Relaxed structures: Cu2CdSnTe4

In Cu2CdSnTe4, one Cd atom in 4 was replaced by Ge or Pd. All runs used one cell of 32 atoms, in which the atoms and the lattice relaxed.

Ge substituting for Cd in Cu2CdSnTe4 (I-42m), 1 in 4, relaxed in r2SCAN:
{"group": "I-4m2", "cell": {"a": 8.859, "c": 24.785}, "sites": [["Cd", "2b", 0, 0, 0.5], ["Cd", "2c", 0, 0.5, 0.25], ["Cd", "2d", 0, 0.5, 0.75], ["Cu", "16j", 0.249, 0.2506, 0.3747], ["Ge", "2a", 0, 0, 0], ["Sn", "4e", 0, 0, 0.2504], ["Sn", "4f", 0, 0.5, 0.5002], ["Te", "8i", 0, 0.2476, 0.1794], ["Te", "8i", 0, 0.2484, 0.679], ["Te", "8i", 0, 0.2519, 0.4292], ["Te", "8i", 0, 0.2541, 0.9276]]}

Ge substituting for Cd in Cu2CdSnTe4 (I-42m), 1 in 4, relaxed in PBEsol:
{"group": "I-4m2", "cell": {"a": 8.772, "c": 24.583}, "sites": [["Cd", "2b", 0, 0, 0.5], ["Cd", "2c", 0, 0.5, 0.25], ["Cd", "2d", 0, 0.5, 0.75], ["Cu", "16j", 0.2487, 0.2509, 0.3746], ["Ge", "2a", 0, 0, 0], ["Sn", "4e", 0, 0, 0.2507], ["Sn", "4f", 0, 0.5, 0.5], ["Te", "8i", 0, 0.2491, 0.1789], ["Te", "8i", 0, 0.2498, 0.4284], ["Te", "8i", 0, 0.2508, 0.6781], ["Te", "8i", 0, 0.2517, 0.9267]]}

Ge substituting for Cd in Cu2CdSnTe4 (I-42m), 1 in 4, relaxed in HSE06 (doubtful: the result may have an error that comes from the set-up or the analysis):
{"group": "I-4m2", "cell": {"a": 8.902, "c": 24.781}, "sites": [["Cd", "2b", 0, 0, 0.5], ["Cd", "2c", 0, 0.5, 0.25], ["Cd", "2d", 0, 0.5, 0.75], ["Cu", "16j", 0.2469, 0.2493, 0.3744], ["Ge", "2a", 0, 0, 0], ["Sn", "4e", 0, 0, 0.2492], ["Sn", "4f", 0, 0.5, 0.5015], ["Te", "8i", 0, 0.2444, 0.6809], ["Te", "8i", 0, 0.2466, 0.18], ["Te", "8i", 0, 0.2559, 0.4312], ["Te", "8i", 0, 0.2602, 0.9274]]}

Pd substituting for Cd in Cu2CdSnTe4 (I-42m), 1 in 4, relaxed in r2SCAN:
{"group": "I-4m2", "cell": {"a": 8.778, "c": 24.672}, "sites": [["Cd", "2b", 0, 0, 0.5], ["Cd", "2c", 0, 0.5, 0.25], ["Cd", "2d", 0, 0.5, 0.75], ["Cu", "16j", 0.244, 0.2479, 0.877], ["Pd", "2a", 0, 0, 0], ["Sn", "4e", 0, 0, 0.2521], ["Sn", "4f", 0, 0.5, 0.5022], ["Te", "8i", 0, 0.2357, 0.9337], ["Te", "8i", 0, 0.2465, 0.1794], ["Te", "8i", 0, 0.2518, 0.6767], ["Te", "8i", 0, 0.2544, 0.4297]]}

Pd substituting for Cd in Cu2CdSnTe4 (I-42m), 1 in 4, relaxed in PBEsol:
{"group": "I-4m2", "cell": {"a": 8.695, "c": 24.46}, "sites": [["Cd", "2b", 0, 0, 0.5], ["Cd", "2c", 0, 0.5, 0.25], ["Cd", "2d", 0, 0.5, 0.75], ["Cu", "16j", 0.2447, 0.2479, 0.8769], ["Pd", "2a", 0, 0, 0], ["Sn", "4e", 0, 0, 0.2522], ["Sn", "4f", 0, 0.5, 0.5026], ["Te", "8i", 0, 0.2329, 0.933], ["Te", "8i", 0, 0.2482, 0.1787], ["Te", "8i", 0, 0.2531, 0.4292], ["Te", "8i", 0, 0.2537, 0.676]]}

Pd substituting for Cd in Cu2CdSnTe4 (I-42m), 1 in 4, relaxed in r2SCAN+D3(BJ):
{"group": "I-4m2", "cell": {"a": 8.722, "c": 24.521}, "sites": [["Cd", "2b", 0, 0, 0.5], ["Cd", "2c", 0, 0.5, 0.25], ["Cd", "2d", 0, 0.5, 0.75], ["Cu", "16j", 0.2443, 0.248, 0.8769], ["Pd", "2a", 0, 0, 0], ["Sn", "4e", 0, 0, 0.2522], ["Sn", "4f", 0, 0.5, 0.5023], ["Te", "8i", 0, 0.2357, 0.9335], ["Te", "8i", 0, 0.2467, 0.1794], ["Te", "8i", 0, 0.2521, 0.6766], ["Te", "8i", 0, 0.2542, 0.4296]]}

Pd substituting for Cd in Cu2CdSnTe4 (I-42m), 1 in 4, relaxed in HSE06:
{"group": "I-4m2", "cell": {"a": 8.792, "c": 24.756}, "sites": [["Cd", "2b", 0, 0, 0.5], ["Cd", "2c", 0, 0.5, 0.25], ["Cd", "2d", 0, 0.5, 0.75], ["Cu", "16j", 0.2445, 0.2478, 0.8766], ["Pd", "2a", 0, 0, 0], ["Sn", "4e", 0, 0, 0.2522], ["Sn", "4f", 0, 0.5, 0.502], ["Te", "8i", 0, 0.2361, 0.9343], ["Te", "8i", 0, 0.2446, 0.1808], ["Te", "8i", 0, 0.25, 0.678], ["Te", "8i", 0, 0.2558, 0.4305]]}
